Orthorhombic Nb3GaN from first principles

This crystal was built from Ta3GaN (Cmcm) by replacing Ta by Nb.

How was it computed?
Structure relaxed by r2SCAN in our DFT code. Relaxed separately: the hybrid HSE06 (our DFT code) and the machine-learned potential PET-OMat-S.

Computing times, on virtual CPUs of a shared AMD EPYC server
Method | k-points | One run
r2SCAN (our DFT code) | 11×11×4 | 90 s on 1 CPU
r2SCAN+SOC (our DFT code) | 11×11×4 | 93 s on 4 CPUs
r2SCAN-L (VASP) | 11×11×4 | not given
HSE06 (our DFT code) | 10×10×4 | 60 s on 8 CPUs
PET-OMat-S | n/a | under 1 s on 1 CPU
PBEsol+DMFT (w2dynamics) | 12×12×4 | not given
One run is the wall time to compute the 10-atom cell from scratch, at fixed geometry with those k-points, plus any analysis of its bands, orbitals and charges, which differs between methods. DMFT's k-points and times are for primitive cells, which can have fewer atoms, and one run covers its bands and all the iterations of its loop.

HSE06 tends to make a metal's bands too wide and its moments too large, so a GGA is often nearer to measurement. The density of states is a broadened average over interpolated bands, and can be 20% or more from the value at the Fermi level itself.

What does the calculation predict?
Property | r2SCAN | HSE06 | PET-OMat-S
Formation energy (eV/atom) | −0.813 | −0.820 | −0.704
Volume per atom (Å³) | 14.51 | 14.34 | 14.91
Bulk modulus (GPa) | 220 | n/a | 186
Density of states within 0.4 eV of E_F (states/eV per atom) | 0.44 | 0.37 | n/a
Shear modulus (GPa) | 100 | n/a | 79
Debye temperature from elasticity (K) | 474 | n/a | 425

It has no band gap in r2SCAN, and the states at the Fermi level are mainly Nb d. It has none in HSE06 either. Dynamical mean-field theory (PBEsol+DMFT in w2dynamics; U = 3.1 eV and J = 0.48 eV on Nb d; a static U of 6 eV on N p) describes the paramagnet at 600 K. Such results depend on U and J, and some true Mott insulators stay metals. The paramagnet is a Fermi liquid. It has a mass enhancement of 1.1 and no large unscreened d moment.

What is known of its stability?
At 0 K, PBEsol in our DFT code finds no imaginary vibration at the zone centre.

Where are the atoms?
The crystal is orthorhombic (Cmcm). Its primitive cell in POSCAR format:
Nb3GaN
1.0
1.6501 -5.2806 0
1.6501 5.2806 0
0 0 8.3274
N Ga Nb
2 2 6
Direct
0 0 0
0 0 0.5
0.2562 0.7438 0.25
0.7438 0.2562 0.75
0.9532 0.0468 0.25
0.0468 0.9532 0.75
0.6331 0.3669 0.0508
0.3669 0.6331 0.9492
0.3669 0.6331 0.5508
0.6331 0.3669 0.4492